Relaxed structures: Y3Rh2Au3

The outermost plane of Rh on both faces of a (10-10) film of Y3Rh2Au3 was replaced by Co, Ru or Pd. The film has 16 atoms in its cell. They relaxed, at the in-plane lattice that an earlier step gave it.

A (10-10) film of Y3Rh2Au3, about 12 Å thick (on the ordered crystal's own axes), relaxed in PBEsol:
16
Lattice="7.1219 0 0 0 3.6558 0 0 0 24.1351" pbc="T T F"
Y 2.101 0 6.715
Rh 0.108 1.828 6.974
Au 4.437 1.828 7.437
Y 6.387 0 8.905
Au 1.931 1.828 9.039
Au 4.357 1.828 10.407
Rh 7.067 1.828 11.014
Y 2.1 0 11.498
Y 5.661 0 12.637
Rh 3.506 1.828 13.122
Au 0.796 1.828 13.728
Au 5.492 1.828 15.096
Y 2.826 0 15.231
Au 0.876 1.828 16.698
Rh 3.668 1.828 17.161
Y 5.662 0 17.42

A (10-10) film of Y3Rh2Au3, about 12 Å thick (on the ordered crystal's own axes), relaxed in r2SCAN:
16
Lattice="7.1219 0 0 0 3.6558 0 0 0 24.1351" pbc="T T F"
Y 2.114 0 6.623
Rh 0.114 1.828 6.86
Au 4.457 1.828 7.297
Y 6.396 0 8.843
Au 1.919 1.828 8.984
Au 4.344 1.828 10.375
Rh 7.052 1.828 10.989
Y 2.092 0 11.488
Y 5.653 0 12.647
Rh 3.491 1.828 13.146
Au 0.783 1.828 13.76
Au 5.48 1.828 15.151
Y 2.835 0 15.292
Au 0.896 1.828 16.838
Rh 3.675 1.828 17.275
Y 5.675 0 17.512

A (10-10) film of Y3Rh2Au3, about 12 Å thick (on the ordered crystal's own axes), with Co for the outermost Rh, relaxed in PBEsol:
16
Lattice="7.1219 0 0 0 3.6558 0 0 0 23.7053" pbc="T T F"
Y 2.099 0 6.565
Co 0.144 1.828 6.946
Au 4.549 1.828 7.184
Y 6.357 0 8.703
Au 1.9 1.828 8.828
Au 4.328 1.828 10.185
Rh 7.036 1.828 10.805
Y 2.074 0 11.288
Y 5.635 0 12.417
Rh 3.475 1.828 12.9
Au 0.767 1.828 13.52
Au 5.461 1.828 14.878
Y 2.796 0 15.002
Au 0.988 1.828 16.522
Co 3.705 1.828 16.76
Y 5.66 0 17.14

A (10-10) film of Y3Rh2Au3, about 12 Å thick (on the ordered crystal's own axes), with Ru for the outermost Rh, relaxed in PBEsol:
16
Lattice="7.1219 0 0 0 3.6558 0 0 0 23.7053" pbc="T T F"
Y 2.082 0 6.447
Ru 0.136 1.828 6.846
Au 4.435 1.828 7.214
Y 6.356 0 8.666
Au 1.956 1.828 8.832
Au 4.358 1.828 10.212
Rh 7.065 1.828 10.783
Y 2.099 0 11.283
Y 5.66 0 12.422
Rh 3.504 1.828 12.922
Au 0.797 1.828 13.493
Au 5.517 1.828 14.873
Y 2.796 0 15.039
Au 0.874 1.828 16.491
Ru 3.697 1.828 16.859
Y 5.643 0 17.258

A (10-10) film of Y3Rh2Au3, about 12 Å thick (on the ordered crystal's own axes), with Ru for the outermost Rh, relaxed in r2SCAN:
16
Lattice="7.1219 0 0 0 3.6558 0 0 0 23.7053" pbc="T T F"
Y 2.097 0 6.343
Ru 0.143 1.828 6.739
Au 4.456 1.828 7.05
Y 6.357 0 8.597
Au 1.948 1.828 8.77
Au 4.345 1.828 10.185
Rh 7.048 1.828 10.759
Y 2.093 0 11.269
Y 5.654 0 12.436
Rh 3.487 1.828 12.946
Au 0.784 1.828 13.52
Au 5.509 1.828 14.935
Y 2.796 0 15.109
Au 0.895 1.828 16.655
Ru 3.704 1.828 16.966
Y 5.658 0 17.362

A (10-10) film of Y3Rh2Au3, about 12 Å thick (on the ordered crystal's own axes), with Pd for the outermost Rh, relaxed in PBEsol:
16
Lattice="7.1219 0 0 0 3.6558 0 0 0 23.7053" pbc="T T F"
Y 2.26 0 6.587
Pd 0.047 1.828 6.618
Au 4.453 1.828 7.281
Y 6.408 0 8.731
Au 1.863 1.828 8.807
Au 4.34 1.828 10.187
Rh 7.054 1.828 10.799
Y 2.063 0 11.285
Y 5.624 0 12.421
Rh 3.493 1.828 12.906
Au 0.779 1.828 13.518
Au 5.424 1.828 14.898
Y 2.847 0 14.974
Au 0.892 1.828 16.424
Y 5.821 0 17.118
Pd 3.608 1.828 17.087

A (10-10) film of Y3Rh2Au3, about 12 Å thick (on the ordered crystal's own axes), with Pd for the outermost Rh, relaxed in r2SCAN:
16
Lattice="7.1219 0 0 0 3.6558 0 0 0 23.7053" pbc="T T F"
Y 2.26 0 6.479
Pd 0.048 1.828 6.488
Au 4.458 1.828 7.175
Y 6.411 0 8.669
Au 1.858 1.828 8.75
Au 4.337 1.828 10.158
Rh 7.055 1.828 10.764
Y 2.06 0 11.278
Y 5.621 0 12.428
Rh 3.494 1.828 12.942
Au 0.776 1.828 13.547
Y 2.85 0 15.037
Au 5.419 1.828 14.955
Au 0.897 1.828 16.53
Y 5.821 0 17.226
Pd 3.609 1.828 17.217
